Crystal record: PtBiTe (Pmn21)

PtBiTe was built from PtSbTe (Pmn21) by replacing Sb by Bi.

Our DFT code relaxed the cell in r2SCAN, with our DFT code's soft PAW datasets, plane waves to 500 eV, Gaussian smearing of 0.1 eV. A copy was also relaxed with the hybrid HSE06 (our DFT code), PBEsol (our DFT code) and r2SCAN+SOC (our DFT code).

Computing times, on virtual CPUs of a shared AMD EPYC server
Method | k-points | One run
r2SCAN (our DFT code) | 9×7×6 | 3.1 min on 1 CPU
PBEsol (our DFT code) | 9×7×6 | 94 s on 1 CPU
mBEEF (VASP) | 9×7×6 | not given
r2SCAN+SOC (our DFT code) | 9×7×6 | 3 min on 4 CPUs
HSE06 (our DFT code) | 7×6×5 | 3.6 min on 4 CPUs
HISS (our DFT code) | 7×6×5 | 3.5 min on 4 CPUs
One run is the wall time to compute the 6-atom cell from scratch, at fixed geometry with those k-points, plus any analysis of its bands, orbitals and charges, which differs between methods.

HSE06 tends to make a metal's bands too wide and its moments too large, so a GGA is often nearer to measurement. The density of states is a broadened average over interpolated bands, and can be 20% or more from the value at the Fermi level itself.

The crystal is orthorhombic (Pmn21). Its primitive cell in POSCAR format:
PtBiTe
1.0
4.2507 0 0
0 5.5626 0
0 0 6.7055
Bi Te Pt
2 2 2
Direct
0 0.0271 0.3676
0.5 0.9729 0.8676
0 0.4693 0.6321
0.5 0.5307 0.1321
0 0.2581 0.9984
0.5 0.7419 0.4984

Formation energy (eV/atom): r2SCAN gives −0.359, HSE06 gives −0.429, PBEsol gives −0.328, r2SCAN+SOC gives −0.290
Volume per atom (Å³): r2SCAN gives 26.43, HSE06 gives 26.01, PBEsol gives 25.81, r2SCAN+SOC gives 26.47
Bulk modulus (GPa): HSE06 gives 96, PBEsol gives 97
Density of states at E_F (states/eV per atom): r2SCAN gives 0.51, HSE06 gives 0.43, PBEsol gives 0.52, r2SCAN+SOC gives 0.53
Shear modulus (GPa): HSE06 gives 31, PBEsol gives 28
Debye temperature from elasticity (K): HSE06 gives 188, PBEsol gives 179
Highest phonon at Γ (cm⁻¹): r2SCAN gives 159, HSE06 gives 165, PBEsol gives 165

It has no band gap in r2SCAN, and the states at the Fermi level are mainly Te p and Pt d. It has none in HSE06 or HISS either. BLYP in the program VASP disagrees on the volume per atom, giving 29.04 Å³.

At 0 K, r2SCAN finds no imaginary vibration at the zone centre.